Relaxed structures: SnSi2C3

In SnSi2C3, a fraction x of the Si atoms was replaced by Ge. Every composition used one cell of 18 atoms with 6 of these sites, and the atoms and the lattice relaxed.

Sn3SiGe5C9 (P31m), relaxed in PBEsol (GPAW):
{"group": "P31m", "cell": {"a": 5.766, "c": 8.185}, "sites": [["C", "1a", 0, 0, 0.6402], ["C", "2b", "1/3", "2/3", 0.6499], ["C", "3c", 0, 0.3336, 0.0145], ["C", "3c", 0, 0.6786, 0.336], ["Ge", "2b", "1/3", "2/3", 0.4116], ["Ge", "3c", 0, 0.6684, 0.093], ["Si", "1a", 0, 0, 0.4116], ["Sn", "3c", 0, 0.3315, 0.7482]]}

SnGe2C3 (P3m1), relaxed in PBEsol (GPAW):
{"group": "P3m1", "cell": {"a": 3.347, "c": 8.221}, "sites": [["C", "1a", 0, 0, 0.0146], ["C", "1b", "1/3", "2/3", 0.3335], ["C", "1c", "2/3", "1/3", 0.6496], ["Ge", "1b", "1/3", "2/3", 0.092], ["Ge", "1c", "2/3", "1/3", 0.4111], ["Sn", "1a", 0, 0, 0.7491]]}
